Relaxed structures: Pt4GeSi3

Biaxial strain was applied to Pt4GeSi3 in the (010) plane. Positive strain is tensile. Indices refer to the conventional cell of the ordered crystal (Pm). The atoms and the rest of the lattice relaxed, so that the only stress is the imposed one.

Pt4GeSi3 (Pm), -0.5% biaxial strain in the (010) plane, relaxed in PBEsol:
{"group": "Pm", "cell": {"a": 5.599, "b": 3.646, "c": 5.942, "beta": 90.18}, "sites": [["Ge", "1a", 0.1798, 0, 0.5889], ["Pt", "1a", 0.5014, 0, 0.2981], ["Pt", "1a", 0.9952, 0, 0.1913], ["Pt", "1b", 0.5078, 0.5, 0.6929], ["Pt", "1b", 0.9955, 0.5, 0.8189], ["Si", "1a", 0.6797, 0, 0.9133], ["Si", "1b", 0.3205, 0.5, 0.0837], ["Si", "1b", 0.82, 0.5, 0.413]]}

Pt4GeSi3 (Pm), +0.5% biaxial strain in the (010) plane, relaxed in PBEsol:
{"group": "Pm", "cell": {"a": 5.656, "b": 3.601, "c": 6.002, "beta": 90.18}, "sites": [["Ge", "1a", 0.1811, 0, 0.5859], ["Pt", "1a", 0.5007, 0, 0.2971], ["Pt", "1a", 0.9941, 0, 0.1921], ["Pt", "1b", 0.5093, 0.5, 0.6937], ["Pt", "1b", 0.9957, 0.5, 0.8186], ["Si", "1a", 0.6808, 0, 0.9162], ["Si", "1b", 0.3192, 0.5, 0.0806], ["Si", "1b", 0.8191, 0.5, 0.4158]]}

Pt4GeSi3 (Pm), +1% biaxial strain in the (010) plane, relaxed in PBEsol:
{"group": "Pm", "cell": {"a": 5.684, "b": 3.579, "c": 6.032, "beta": 90.18}, "sites": [["Ge", "1a", 0.1818, 0, 0.5846], ["Pt", "1a", 0.5003, 0, 0.2965], ["Pt", "1a", 0.9935, 0, 0.1926], ["Pt", "1b", 0.5101, 0.5, 0.6941], ["Pt", "1b", 0.9957, 0.5, 0.8184], ["Si", "1a", 0.6814, 0, 0.9176], ["Si", "1b", 0.3185, 0.5, 0.0792], ["Si", "1b", 0.8186, 0.5, 0.417]]}

Pt4GeSi3 (Pm), +1% biaxial strain in the (010) plane, other dimensions held, relaxed in PBEsol:
{"group": "Pm", "cell": {"a": 5.684, "b": 3.623, "c": 6.032, "beta": 90.18}, "sites": [["Ge", "1a", 0.1821, 0, 0.5863], ["Pt", "1a", 0.4987, 0, 0.2957], ["Pt", "1a", 0.9919, 0, 0.193], ["Pt", "1b", 0.5113, 0.5, 0.6942], ["Pt", "1b", 0.9974, 0.5, 0.8187], ["Si", "1a", 0.6818, 0, 0.9159], ["Si", "1b", 0.3186, 0.5, 0.0807], ["Si", "1b", 0.8183, 0.5, 0.4155]]}
